Relaxed structures: HfZr3N4

Hydrostatic pressure was applied to HfZr3N4. The atoms and the lattice relaxed at each pressure.

HfZr3N4 (P-3m1), at 4 GPa, relaxed in PBEsol (VASP):
{"group": "P-3m1", "cell": {"a": 3.138, "c": 21.614}, "sites": [["Hf", "2d", "1/3", "2/3", 0.8127], ["N", "1a", 0, 0, 0], ["N", "1b", 0, 0, 0.5], ["N", "2c", 0, 0, 0.126], ["N", "2c", 0, 0, 0.2484], ["N", "2c", 0, 0, 0.3744], ["Zr", "2d", "1/3", "2/3", 0.0627], ["Zr", "2d", "1/3", "2/3", 0.3118], ["Zr", "2d", "1/3", "2/3", 0.5627]]}

HfZr3N4 (P-3m1), at 8 GPa, relaxed in PBEsol (VASP):
{"group": "P-3m1", "cell": {"a": 3.123, "c": 21.52}, "sites": [["Hf", "2d", "1/3", "2/3", 0.8128], ["N", "1a", 0, 0, 0], ["N", "1b", 0, 0, 0.5], ["N", "2c", 0, 0, 0.126], ["N", "2c", 0, 0, 0.2484], ["N", "2c", 0, 0, 0.3744], ["Zr", "2d", "1/3", "2/3", 0.0627], ["Zr", "2d", "1/3", "2/3", 0.3118], ["Zr", "2d", "1/3", "2/3", 0.5627]]}

HfZr3N4 (P-3m1), at 8 GPa, relaxed in r2SCAN+rVV10 (VASP):
{"group": "P-3m1", "cell": {"a": 3.138, "c": 21.653}, "sites": [["Hf", "2d", "1/3", "2/3", 0.8128], ["N", "1a", 0, 0, 0], ["N", "1b", 0, 0, 0.5], ["N", "2c", 0, 0, 0.1262], ["N", "2c", 0, 0, 0.2482], ["N", "2c", 0, 0, 0.3744], ["Zr", "2d", "1/3", "2/3", 0.0628], ["Zr", "2d", "1/3", "2/3", 0.3117], ["Zr", "2d", "1/3", "2/3", 0.5627]]}

HfZr3N4 (P-3m1), at 12 GPa, relaxed in PBEsol (VASP):
{"group": "P-3m1", "cell": {"a": 3.109, "c": 21.433}, "sites": [["Hf", "2d", "1/3", "2/3", 0.8128], ["N", "1a", 0, 0, 0], ["N", "1b", 0, 0, 0.5], ["N", "2c", 0, 0, 0.126], ["N", "2c", 0, 0, 0.2484], ["N", "2c", 0, 0, 0.3743], ["Zr", "2d", "1/3", "2/3", 0.0627], ["Zr", "2d", "1/3", "2/3", 0.3118], ["Zr", "2d", "1/3", "2/3", 0.5627]]}

HfZr3N4 (P-3m1), at 12 GPa, relaxed in r2SCAN+rVV10 (VASP):
{"group": "P-3m1", "cell": {"a": 3.125, "c": 21.563}, "sites": [["Hf", "2d", "1/3", "2/3", 0.8128], ["N", "1a", 0, 0, 0], ["N", "1b", 0, 0, 0.5], ["N", "2c", 0, 0, 0.1262], ["N", "2c", 0, 0, 0.2482], ["N", "2c", 0, 0, 0.3744], ["Zr", "2d", "1/3", "2/3", 0.0628], ["Zr", "2d", "1/3", "2/3", 0.3117], ["Zr", "2d", "1/3", "2/3", 0.5628]]}
